Cu2PbGe3As6 (P1)

Cu2PbGe3As6 was built from CuGe2As3 (Cc) by replacing 25% of the Ge by Pb in an ordered pattern.

We optimised the atoms and lattice with plane-wave r2SCAN in our DFT code. We then ran optB86b-vdW (VASP) on the result. For comparison we relaxed it with PBEsol (our DFT code) and the machine-learned potential MACE-MPA-0.

Computing times, on virtual CPUs of a shared AMD EPYC server
Method | k-points | One run
r2SCAN (our DFT code) | 6×6×5 | 4.5 min on 2 CPUs
PBEsol (our DFT code) | 6×6×5 | 2.3 min on 2 CPUs
optB86b-vdW (VASP) | 6×6×5 | not given
HSE06 (our DFT code) | 6×6×5 | 2.9 min on 12 CPUs
MACE-MPA-0 | n/a | under 1 s on 1 CPU
One run is the wall time to compute the 12-atom cell from scratch, at fixed geometry with those k-points, plus any analysis of its bands, orbitals and charges, which differs between methods.

The density of states is a broadened average over interpolated bands, and can be 20% or more from the value at the Fermi level itself.

data_Cu2PbGe3As6
_symmetry_space_group_name_H-M 'P1'
_symmetry_Int_Tables_number 1
_cell_length_a 6.958
_cell_length_b 6.972
_cell_length_c 6.998
_cell_angle_alpha 80.68
_cell_angle_beta 60.29
_cell_angle_gamma 71.11
loop_
_atom_site_label
_atom_site_fract_x
_atom_site_fract_y
_atom_site_fract_z
Cu1 0.9144 0.0047 0.1615
Cu2 0.0866 0.4941 0.8299
Pb1 0.7547 0.5118 0.4921
Ge1 0.2426 0.0084 0.5045
Ge2 0.5581 0.01 0.8456
Ge3 0.3944 0.5166 0.1652
As1 0.5449 0.1348 0.1694
As2 0.7114 0.6363 0.8646
As3 0.3338 0.6342 0.5089
As4 0.8716 0.0988 0.4964
As5 0.1858 0.1386 0.8421
As6 0.0547 0.6505 0.1198

Formation energy (eV/atom): r2SCAN gives −0.033, PBEsol gives 0.035, MACE-MPA-0 gives 0.006
Volume per atom (Å³): r2SCAN gives 23.25, PBEsol gives 23.03, MACE-MPA-0 gives 23.87
Bulk modulus (GPa): MACE-MPA-0 gives 54
Density of states within 0.4 eV of E_F (states/eV per atom): r2SCAN gives 0.12, PBEsol gives 0.16, optB86b-vdW gives 0.16

It has no band gap in r2SCAN.

At 0 K, r2SCAN finds no imaginary vibration at the zone centre. Its r2SCAN energy of mixing from CuGe2As3 and CuPb2As3 in the Cc structure is +13 meV/atom.